Relaxed structures: InAl3As2Sb2

In InAl3As2Sb2, one In atom in 4 was replaced by Ga or Hg. All runs used one cell of 32 atoms, in which the atoms and the lattice relaxed.

InAl3As2Sb2 (Cm), relaxed in BEEF-vdW (VASP):
{"group": "Cm", "cell": {"a": 15.926, "b": 4.321, "c": 7.458, "beta": 117.3}, "sites": [["Al", "2a", 0.2484, 0, 0.5958], ["Al", "2a", 0.2509, 0.5, 0.0748], ["Al", "2a", 0.4921, 0, 0.142], ["As", "2a", 0.0727, 0.5, 0.9205], ["As", "2a", 0.3098, 0, 0.9746], ["In", "2a", 0.0066, 0, 0.6869], ["Sb", "2a", 0.0595, 0, 0.3752], ["Sb", "2a", 0.3079, 0.5, 0.4782]]}

Ga substituting for In in InAl3As2Sb2 (Cm), 1 in 4, relaxed in r2SCAN (VASP):
32
Lattice="-3.4446 -4.2446 6.4692 -3.4446 4.2446 6.4692 -12.3299 4.2446 -6.4298" pbc="T T T"
In -13.347 4.249 -4.316
As -9.661 4.246 -2.28
Sb -6.063 2.122 -1.655
Sb -13.936 4.233 -1.616
Al -11.487 4.226 -0.596
Sb -3.515 -0.004 0.913
Sb -11.382 6.367 0.918
Sb -11.269 2.122 0.979
As -7.592 0.098 1.496
As -15.394 2.122 1.481
As -7.592 4.146 1.496
As -15.407 6.367 1.498
Ga -8.907 2.122 2.134
In -16.791 4.241 2.153
Al -5.439 0.02 2.775
Al -13.264 2.122 2.785
Al -13.284 6.367 2.794
As -5.248 -2.122 4.16
As -5.212 2.122 4.19
As -13.106 4.244 4.19
Sb -9.493 2.122 4.722
Sb -17.381 4.256 4.853
Al -3.05 -2.122 5.432
Al -10.918 -0.003 5.466
Al -3.012 2.122 5.457
Al -10.918 4.248 5.466
Al -7.074 -2.122 5.844
Al -7.078 2.122 5.829
Al -14.932 4.263 5.873
Sb -6.96 0.004 7.382
In -12.339 2.122 8.591
Al -8.883 -0.02 9.244

Ga substituting for In in InAl3As2Sb2 (Cm), 1 in 4, relaxed in PBEsol (VASP):
32
Lattice="-3.437 -4.2392 6.4571 -3.437 4.2392 6.4571 -12.2973 4.2392 -6.4148" pbc="T T T"
In -13.309 4.244 -4.303
As -9.636 4.241 -2.277
Sb -6.053 2.12 -1.655
Sb -13.906 4.227 -1.611
Al -11.461 4.219 -0.594
Sb -3.502 -0.004 0.912
Sb -11.349 6.359 0.916
Sb -11.236 2.12 0.98
As -7.574 0.1 1.499
As -15.357 2.12 1.482
As -7.574 4.139 1.499
As -15.369 6.359 1.503
Ga -8.883 2.12 2.136
In -16.746 4.235 2.154
Al -5.419 0.02 2.772
Al -13.224 2.12 2.783
Al -13.242 6.359 2.794
As -5.238 -2.12 4.146
As -5.198 2.12 4.179
As -13.073 4.237 4.18
Sb -9.475 2.12 4.714
Sb -17.343 4.252 4.846
Al -3.051 -2.12 5.419
Al -3.008 2.12 5.448
Al -10.895 -0.002 5.46
Al -10.895 4.241 5.46
Al -7.061 -2.12 5.833
Al -7.063 2.12 5.818
Al -14.898 4.259 5.863
Sb -6.939 0.004 7.369
In -12.304 2.12 8.574
Al -8.856 -0.02 9.229

Ga substituting for In in InAl3As2Sb2 (Cm), 1 in 4, relaxed in BEEF-vdW (VASP):
32
Lattice="-3.4903 -4.3009 6.554 -3.4903 4.3009 6.554 -12.5009 4.3009 -6.518" pbc="T T T"
In -13.536 4.305 -4.376
As -9.793 4.301 -2.307
Sb -6.148 2.15 -1.672
Sb -14.13 4.29 -1.634
Al -11.652 4.284 -0.606
Sb -3.569 -0.004 0.916
Sb -11.545 6.451 0.922
Sb -11.434 2.15 0.982
As -7.687 0.097 1.511
As -15.598 2.15 1.496
As -7.687 4.204 1.511
As -15.613 6.451 1.513
Ga -9.034 2.15 2.157
In -17.027 4.296 2.178
Al -5.507 0.019 2.809
Al -13.442 2.15 2.821
Al -13.463 6.451 2.827
As -5.315 -2.15 4.218
As -5.28 2.15 4.246
As -13.283 4.3 4.247
Sb -9.624 2.15 4.788
Sb -17.621 4.312 4.92
Al -3.084 -2.15 5.504
Al -11.061 -0.002 5.536
Al -3.048 2.15 5.529
Al -11.061 4.303 5.536
Al -7.174 -2.15 5.92
Al -7.178 2.15 5.904
Al -15.142 4.318 5.948
Sb -7.06 0.004 7.47
In -12.511 2.15 8.701
Al -8.998 -0.019 9.363

Hg substituting for In in InAl3As2Sb2 (Cm), 1 in 4, relaxed in r2SCAN (VASP):
32
Lattice="-3.5015 -4.2622 6.4497 -3.5015 4.2622 6.4497 -12.4393 4.2622 -6.3607" pbc="T T T"
In -13.468 4.254 -4.266
As -9.784 4.258 -2.2
Sb -6.123 2.131 -1.615
Sb -14.094 4.262 -1.566
Al -11.641 4.246 -0.532
Sb -3.53 -0.013 0.895
Sb -11.516 2.131 1.026
Sb -11.506 6.393 0.987
As -7.584 -0.014 1.499
As -15.588 2.131 1.55
As -7.584 4.276 1.499
As -15.565 6.393 1.539
Hg -8.979 2.131 2.063
In -16.97 4.27 2.183
Al -5.459 -0.015 2.758
Al -13.461 2.131 2.847
Al -13.439 6.393 2.846
As -5.285 2.131 4.147
As -5.282 -2.131 4.176
As -13.286 4.266 4.25
Sb -9.641 2.131 4.778
Sb -17.595 4.263 4.884
Al -3.081 -2.131 5.435
Al -3.088 2.131 5.42
Al -11.065 0.006 5.476
Al -11.065 4.257 5.476
Al -7.154 -2.131 5.823
Al -7.171 2.131 5.775
Al -15.142 4.279 5.917
Sb -7.031 0.013 7.345
In -12.478 2.131 8.583
Al -8.961 0.015 9.207

Hg substituting for In in InAl3As2Sb2 (Cm), 1 in 4, relaxed in PBEsol (VASP):
32
Lattice="-3.4939 -4.2558 6.431 -3.4939 4.2558 6.431 -12.408 4.2558 -6.3399" pbc="T T T"
In -13.431 4.247 -4.252
As -9.762 4.252 -2.194
Sb -6.115 2.128 -1.608
Sb -14.065 4.256 -1.561
Al -11.617 4.236 -0.529
Sb -3.517 -0.016 0.893
Sb -11.473 2.128 1.031
Sb -11.473 6.384 0.984
As -7.571 -0.01 1.503
As -7.571 4.266 1.503
As -15.525 6.384 1.541
As -15.55 2.128 1.552
Hg -8.944 2.128 2.055
In -16.925 4.265 2.179
Al -5.439 -0.016 2.753
Al -13.421 2.128 2.844
Al -13.396 6.384 2.843
As -5.276 2.128 4.131
As -5.272 -2.128 4.161
As -13.255 4.259 4.237
Sb -9.623 2.128 4.747
Sb -17.559 4.256 4.87
Al -3.079 -2.128 5.418
Al -3.089 2.128 5.402
Al -11.042 0.01 5.462
Al -11.042 4.246 5.462
Al -7.141 -2.128 5.807
Al -7.164 2.128 5.754
Al -15.111 4.276 5.902
Sb -7.011 0.016 7.324
In -12.447 2.128 8.561
Al -8.933 0.016 9.184

Hg substituting for In in InAl3As2Sb2 (Cm), 1 in 4, relaxed in BEEF-vdW (VASP):
32
Lattice="-3.5467 -4.3203 6.5374 -3.5467 4.3203 6.5374 -12.6195 4.3203 -6.4578" pbc="T T T"
In -13.666 4.311 -4.334
As -9.921 4.317 -2.236
Sb -6.212 2.16 -1.631
Sb -14.298 4.321 -1.591
Al -11.813 4.304 -0.551
Sb -3.583 -0.014 0.899
Sb -11.692 2.16 1.018
Sb -11.673 6.48 0.982
As -7.677 -0.022 1.513
As -7.677 4.342 1.513
As -15.777 6.48 1.548
As -15.802 2.16 1.56
Hg -9.113 2.16 2.081
In -17.213 4.329 2.204
Al -5.528 -0.018 2.792
Al -13.648 2.16 2.874
Al -13.622 6.48 2.872
As -5.35 -2.16 4.237
As -5.357 2.16 4.204
As -13.468 4.324 4.302
Sb -9.775 2.16 4.854
Sb -17.844 4.32 4.947
Al -3.115 -2.16 5.512
Al -11.213 0.006 5.547
Al -3.125 2.16 5.494
Al -11.213 4.314 5.546
Al -7.256 -2.16 5.902
Al -7.273 2.16 5.854
Al -15.36 4.336 5.986
Sb -7.13 0.014 7.436
In -12.658 2.16 8.698
Al -9.074 0.018 9.33
